Relaxed structures: In5P4Sb

Biaxial strain was applied to In5P4Sb in the (11-20) plane. Positive strain is tensile. Indices refer to the conventional cell of the ordered crystal (R3m). On the cubic axes of the simpler crystal in which P and Sb aren't told apart, (11-20) is of the type {110}. The atoms and the rest of the lattice relaxed, so that the only stress is the imposed one.

In5P4Sb (R3m), -2% biaxial strain in the (11-20) plane, relaxed in PBEsol (VASP):
{"group": "Cm", "cell": {"a": 7.201, "b": 4.313, "c": 17.224, "beta": 98.01}, "sites": [["In", "2a", 0.0022, 0, 0.0068], ["In", "2a", 0.1068, 0.5, 0.8154], ["In", "2a", 0.2001, 0, 0.5843], ["In", "2a", 0.3004, 0.5, 0.392], ["In", "2a", 0.4016, 0, 0.1995], ["P", "2a", 0.0492, 0, 0.1549], ["P", "2a", 0.1498, 0.5, 0.9621], ["P", "2a", 0.3479, 0.5, 0.5403], ["P", "2a", 0.448, 0, 0.3475], ["Sb", "2a", 0.244, 0, 0.7472]]}

In5P4Sb (R3m), -1% biaxial strain in the (11-20) plane, relaxed in PBEsol (VASP):
{"group": "Cm", "cell": {"a": 7.275, "b": 4.279, "c": 17.4, "beta": 98.01}, "sites": [["In", "2a", 0.0024, 0, 0.0071], ["In", "2a", 0.1065, 0.5, 0.8157], ["In", "2a", 0.1973, 0, 0.5849], ["In", "2a", 0.299, 0.5, 0.3924], ["In", "2a", 0.4008, 0, 0.1998], ["P", "2a", 0.0503, 0, 0.1544], ["P", "2a", 0.1518, 0.5, 0.9617], ["P", "2a", 0.347, 0.5, 0.5399], ["P", "2a", 0.4486, 0, 0.3471], ["Sb", "2a", 0.2464, 0, 0.7471]]}

In5P4Sb (R3m), +1% biaxial strain in the (11-20) plane, relaxed in PBEsol (VASP):
{"group": "Cm", "cell": {"a": 7.422, "b": 4.208, "c": 17.751, "beta": 98.01}, "sites": [["In", "2a", 0.1006, 0.5, 0.7996], ["In", "2a", 0.2036, 0, 0.6069], ["In", "2a", 0.3064, 0.5, 0.4143], ["In", "2a", 0.3965, 0, 0.1839], ["In", "2a", 0.4974, 0.5, 0.9924], ["P", "2a", 0.0507, 0.5, 0.6536], ["P", "2a", 0.1535, 0, 0.4607], ["P", "2a", 0.3445, 0, 0.0392], ["P", "2a", 0.4477, 0.5, 0.8464], ["Sb", "2a", 0.2491, 0.5, 0.253]]}

In5P4Sb (R3m), +2% biaxial strain in the (11-20) plane, relaxed in PBEsol (VASP):
{"group": "Cm", "cell": {"a": 7.495, "b": 4.181, "c": 17.927, "beta": 98.01}, "sites": [["In", "2a", 0.1012, 0.5, 0.7994], ["In", "2a", 0.2043, 0, 0.6067], ["In", "2a", 0.3074, 0.5, 0.4141], ["In", "2a", 0.3975, 0, 0.1836], ["In", "2a", 0.4977, 0.5, 0.9921], ["P", "2a", 0.0501, 0.5, 0.6539], ["P", "2a", 0.1532, 0, 0.461], ["P", "2a", 0.3436, 0, 0.0395], ["P", "2a", 0.4471, 0.5, 0.8467], ["Sb", "2a", 0.2481, 0.5, 0.2529]]}

In5P4Sb (R3m), +2% biaxial strain in the (11-20) plane, other dimensions held, relaxed in PBEsol (VASP):
{"group": "Cm", "cell": {"a": 7.495, "b": 4.242, "c": 17.927, "beta": 98.01}, "sites": [["In", "2a", 0.1006, 0.5, 0.7996], ["In", "2a", 0.2033, 0, 0.6069], ["In", "2a", 0.306, 0.5, 0.4142], ["In", "2a", 0.397, 0, 0.184], ["In", "2a", 0.4977, 0.5, 0.9923], ["P", "2a", 0.0505, 0.5, 0.6537], ["P", "2a", 0.1531, 0, 0.4608], ["P", "2a", 0.3449, 0, 0.0394], ["P", "2a", 0.4478, 0.5, 0.8465], ["Sb", "2a", 0.2492, 0.5, 0.2525]]}
